Computed properties of SnGeO3 (Cmcm)

This crystal was built from MgGeO3 (Cmcm) by replacing Mg by Sn.

How was it computed?
The geometry is from HSE06 (VASP, 520 eV cutoff) under symmetry constraints. Single-point runs followed with LAK (VASP). Values from r2SCAN (VASP) and the machine-learned potential MACE-MPA-0 follow a separate relaxation.

Computing times, on virtual CPUs of a shared Intel Xeon server
Method | k-points | One run
HSE06 (VASP) | 4×4×2 | 16 min on 16 CPUs
r2SCAN (VASP) | 9×9×4 | 5.3 min on 12 CPUs
LAK (VASP) | 9×9×4 | 8.3 min on 4 CPUs
v2-sregTM (VASP) | 9×9×4 | 7.3 min on 6 CPUs
MACE-MPA-0 | n/a | under 1 s on 1 CPU
One run is the wall time to compute the 10-atom cell from scratch, at fixed geometry with those k-points, plus any analysis of its bands, orbitals and charges, which differs between methods. Semilocal runs correct the energies, forces and stresses of HSE06 (VASP) for a coarse k-mesh, and a single run's time leaves them out.

The HSE06 k-mesh is coarse, which can put its gap about 0.1 eV off.

Where are the atoms?
Orthorhombic, Cmcm (No. 63), with a = 2.907 Å, b = 12.064 Å, c = 7.523 Å
O 4c (0, 0.0436, 1/4), 8f (0, 0.3984, 0.021)
Sn 4c (0, 0.6840, 1/4)
Ge 4a (0, 0, 0)

Sn has 4 O at 2.23 to 2.27 Å; Ge has 6 O at 1.91 to 1.95 Å.

What does the calculation predict?
Property | Method and value
Band gap (eV) | HSE06 gives 1.12, r2SCAN gives 0.61, LAK gives 0.63
Formation energy (eV/atom) | HSE06 gives −1.361, r2SCAN gives −1.492, MACE-MPA-0 gives −1.511
Volume per atom (Å³) | HSE06 gives 13.19, r2SCAN gives 12.95, MACE-MPA-0 gives 14.51
Bulk modulus (GPa) | MACE-MPA-0 gives 41
Harmonic-mean electron mass (m_e) | r2SCAN gives 0.402

In HSE06 the gap is direct; the valence edge is mainly Sn s and O p; the conduction edge is mainly Sn p and O p. Local-orbital PBEsol in the program SIESTA disagrees on the harmonic-mean electron mass, giving 0.519 m_e.

What is known of its stability?
At 0 K, MACE-MPA-0 finds no imaginary vibration in a supercell of 80 atoms.